Trigonal AuAg6 from first principles

The starting structure is that of Ag (Fm-3m), with 1/7 of the Ag replaced by Au in one ordered arrangement.

Method
Structure relaxed by PBEsol in the program VASP. Relaxed separately: the machine-learned potential PET-OMat-S.

Computing times, on virtual CPUs of a shared server
Method | k-points | One run
PBEsol (VASP) | 8×8×8 | 4.3 min on 1 CPU
PET-OMat-S | n/a | under 1 s on 1 CPU
One run is the wall time to compute the 7-atom cell from scratch, at fixed geometry with those k-points, plus any analysis of its bands, orbitals and charges, which differs between methods.

The density of states is a broadened average over interpolated bands, and can be 20% or more from the value at the Fermi level itself.

Structure
The crystal is trigonal (R-3). Its primitive cell in extended XYZ format, in Å:
7
Lattice="3.7952 2.1911 2.3398 -3.7952 2.1911 2.3398 0 -4.3823 2.3398" pbc="T T T"
Ag -2.173 -1.875 3.509
Ag 2.71 -0.944 3.509
Ag -2.71 0.944 3.511
Ag 2.173 1.875 3.511
Ag -0.537 2.819 3.509
Ag 0.537 -2.819 3.511
Au 0 0 3.51

Properties
Property | PBEsol | PET-OMat-S
Formation energy (eV/atom) | −0.026 | −0.033
Volume per atom (Å³) | 16.68 | 17.86
Bulk modulus (GPa) | n/a | 93
Density of states at E_F (states/eV per atom) | 0.26 | n/a
Highest phonon at Γ (cm⁻¹) | 163 | 145

It has no band gap in PBEsol, and the states at the Fermi level are mainly Ag d and Ag p.

Stability
At 0 K, PBEsol finds no imaginary vibration at the zone centre.